Computed properties of Pd5Ni2Sb (I4/mmm)

This crystal was derived from Pd5Cu2Sb (I4/mmm) by replacing Cu by Ni.

Method
We optimised the atoms and lattice with plane-wave PBEsol in our DFT code, keeping the symmetry. We then ran the hybrid HSE06 (our DFT code) on the result. For comparison we relaxed it with the machine-learned potential PET-OMat-S.

Computing times, on virtual CPUs of a shared AMD EPYC server
Method | k-points | One run
PBEsol (our DFT code) | 10×10×10 | 84 s on 1 CPU
OFR2 (VASP) | 10×10×10 | not given
r2SCAN (VASP) | 10×10×10 | not given
HSE06 (our DFT code) | 8×8×8 | 74 s on 16 CPUs
PET-OMat-S | n/a | under 1 s on 1 CPU
PBEsol+DMFT (w2dynamics) | 10×10×10 | not given
One run is the wall time to compute the 8-atom cell from scratch, at fixed geometry with those k-points, plus any analysis of its bands, orbitals and charges, which differs between methods. DMFT's k-points and times are for primitive cells, which can have fewer atoms, and one run covers its bands and all the iterations of its loop.

HSE06 tends to make a metal's bands too wide and its moments too large, so a GGA is often nearer to measurement. The density of states is a broadened average over interpolated bands, and can be 20% or more from the value at the Fermi level itself. The spins were started parallel, and another order may lie lower.

Structure
The crystal is tetragonal (I4/mmm). Its primitive cell in POSCAR format:
Pd5Ni2Sb
1.0
0 -3.9728 0
-3.9728 0 0
1.9864 -1.9864 -7.1882
Ni Pd Sb
2 5 1
Direct
0.2492 0.7508 0.5016
0.7508 0.2492 0.4984
0 0 0
0.6365 0.8635 0.7271
0.3635 0.1365 0.2729
0.1365 0.3635 0.7271
0.8635 0.6365 0.2729
0.5 0.5 0

Properties
Formation energy (eV/atom): PBEsol gives −0.174, PET-OMat-S gives −0.169
Spin moment per atom (μB): PBEsol gives 0.17, HSE06 gives 0.39
Volume per atom (Å³): PBEsol gives 14.18, PET-OMat-S gives 14.84
Bulk modulus (GPa): PBEsol gives 191, PET-OMat-S gives 158
Density of states at E_F (states/eV per atom): PBEsol gives 1.13, HSE06 gives 0.33
Shear modulus (GPa): PBEsol gives 57, PET-OMat-S gives 42

It has no band gap in PBEsol, and the states at the Fermi level are mainly Ni d and Pd d. It has none in HSE06 either. Dynamical mean-field theory (PBEsol+DMFT in w2dynamics; U = 8.5 eV and J = 0.93 eV on Ni d; U = 5.1 eV and J = 0.7 eV on Pd d; a static U of 2 eV on Sb p) describes the paramagnet at 600 K. Such results depend on U and J, and some true Mott insulators stay metals. The paramagnet is a Fermi liquid. It has a mass enhancement of 5.2 and unscreened d moments of up to 0.7 μB.

Stability
At 0 K, PBEsol finds no imaginary vibration at the zone centre, though PET-OMat-S finds it unstable, with imaginary vibration in a supercell of 32 atoms (down to 32i cm⁻¹).